Relaxed structures: Ge3Te4

Hydrostatic pressure was applied to Ge3Te4. The atoms and the lattice relaxed at each pressure.

Ge3Te4 (R-3m), relaxed in r2SCAN+rVV10 (VASP):
{"group": "R-3m", "cell": {"a": 4.0, "c": 41.592}, "sites": [["Ge", "3a", 0, 0, 0], ["Ge", "6c", 0, 0, 0.243], ["Te", "6c", 0, 0, 0.1272], ["Te", "6c", 0, 0, 0.3748]]}

Ge3Te4 (R-3m), at 1 GPa, relaxed in r2SCAN+rVV10 (VASP):
{"group": "R-3m", "cell": {"a": 3.979, "c": 40.978}, "sites": [["Ge", "3a", 0, 0, 0], ["Ge", "6c", 0, 0, 0.2424], ["Te", "6c", 0, 0, 0.1285], ["Te", "6c", 0, 0, 0.3754]]}

Ge3Te4 (R-3m), at 1 GPa, relaxed in rev-vdW-DF2 (VASP):
{"group": "R-3m", "cell": {"a": 4.004, "c": 40.809}, "sites": [["Ge", "3a", 0, 0, 0], ["Ge", "6c", 0, 0, 0.2412], ["Te", "6c", 0, 0, 0.1306], ["Te", "6c", 0, 0, 0.3761]]}

Ge3Te4 (R-3m), at 2 GPa, relaxed in r2SCAN+rVV10 (VASP):
{"group": "R-3m", "cell": {"a": 3.958, "c": 40.544}, "sites": [["Ge", "3a", 0, 0, 0], ["Ge", "6c", 0, 0, 0.242], ["Te", "6c", 0, 0, 0.1293], ["Te", "6c", 0, 0, 0.3757]]}

Ge3Te4 (R-3m), at 2 GPa, relaxed in rev-vdW-DF2 (VASP):
{"group": "R-3m", "cell": {"a": 3.981, "c": 40.419}, "sites": [["Ge", "3a", 0, 0, 0], ["Ge", "6c", 0, 0, 0.241], ["Te", "6c", 0, 0, 0.1312], ["Te", "6c", 0, 0, 0.3765]]}

Ge3Te4 (R-3m), at 3 GPa, relaxed in r2SCAN+rVV10 (VASP):
{"group": "R-3m", "cell": {"a": 3.939, "c": 40.162}, "sites": [["Ge", "3a", 0, 0, 0], ["Ge", "6c", 0, 0, 0.2418], ["Te", "6c", 0, 0, 0.13], ["Te", "6c", 0, 0, 0.376]]}

Ge3Te4 (R-3m), at 3 GPa, relaxed in rev-vdW-DF2 (VASP):
{"group": "R-3m", "cell": {"a": 3.959, "c": 40.096}, "sites": [["Ge", "3a", 0, 0, 0], ["Ge", "6c", 0, 0, 0.2409], ["Te", "6c", 0, 0, 0.1318], ["Te", "6c", 0, 0, 0.3767]]}

Ge3Te4 (R-3m), at 4 GPa, relaxed in r2SCAN+rVV10 (VASP):
{"group": "R-3m", "cell": {"a": 3.921, "c": 39.861}, "sites": [["Ge", "3a", 0, 0, 0], ["Ge", "6c", 0, 0, 0.2416], ["Te", "6c", 0, 0, 0.1305], ["Te", "6c", 0, 0, 0.3763]]}

Ge3Te4 (R-3m), at 4 GPa, relaxed in rev-vdW-DF2 (VASP):
{"group": "R-3m", "cell": {"a": 3.939, "c": 39.826}, "sites": [["Ge", "3a", 0, 0, 0], ["Ge", "6c", 0, 0, 0.2408], ["Te", "6c", 0, 0, 0.1322], ["Te", "6c", 0, 0, 0.3769]]}
